ScGaAl2N4 (R3m)

This crystal was derived from ScInAl2N4 (R3m; itself made from ScN by substitution) by replacing In by Ga.

Method
The geometry is from PBEsol (Quantum ESPRESSO, 80 Ry cutoff) under symmetry constraints. Values from the machine-learned potential PET-MAD-S 1.6 follow a separate relaxation.

Computing times, on virtual CPUs of a shared server
Method | k-points | One run
PBEsol (Quantum ESPRESSO) | 9×9×9 | 3.3 min on 4 CPUs
r2SCAN (VASP) | 9×9×9 | not given
PET-MAD-S 1.6 | n/a | under 1 s on 1 CPU
One run is the wall time to compute the 8-atom cell from scratch, at fixed geometry with those k-points, plus any analysis of its bands, orbitals and charges, which differs between methods.

A mobility here is the drift mobility that phonons alone allow, with no impurities, defects or alloy disorder; a Hall mobility can be 0.6 to 2 times that. It is from the Boltzmann equation at the PBEsol geometry, with bands fitted to a separate HSE06 run and spin–orbit coupling added. The phonons and couplings are PBE's, but their electric fields are screened by a lower permittivity, from a rule tuned to measured ones. In tests it was 0.7 to 1.1 times the highest measured mobility for the purest crystals (Si, Ge, GaAs and InP), and 0.5 to 3 times it for most others. A change of under about 10% can be numerical.

Structure
data_ScGaAl2N4
_symmetry_space_group_name_H-M 'R3m'
_symmetry_Int_Tables_number 160
_cell_length_a 2.98
_cell_length_b 2.98
_cell_length_c 29
_cell_angle_alpha 90
_cell_angle_beta 90
_cell_angle_gamma 120
loop_
_atom_site_label
_atom_site_fract_x
_atom_site_fract_y
_atom_site_fract_z
N1 0 0 0.6216
N2 0 0 0.8757
N3 0 0 0.13
N4 0 0 0.3723
Al1 0 0 0.2492
Al2 0 0 0.5024
Sc1 0 0 0.7509
Ga1 0 0 0.998

Stability
At 0 K, PBEsol finds no imaginary vibration at the zone centre.

Properties
Method | Band gap (eV) | Formation energy (eV/atom) | Volume per atom (Å³) | Electron mobility at 300 K (mean over directions), in cm²/(V s)
PBEsol | 1.32 | −1.224 | 9.29 | 160
PET-MAD-S 1.6 | n/a | −1.301 | 9.29 | n/a

In PBEsol the gap is indirect; the valence edge is mainly N p; the conduction edge is mainly Sc d. r2SCAN in the program VASP disagrees on the band gap, giving 1.80 eV.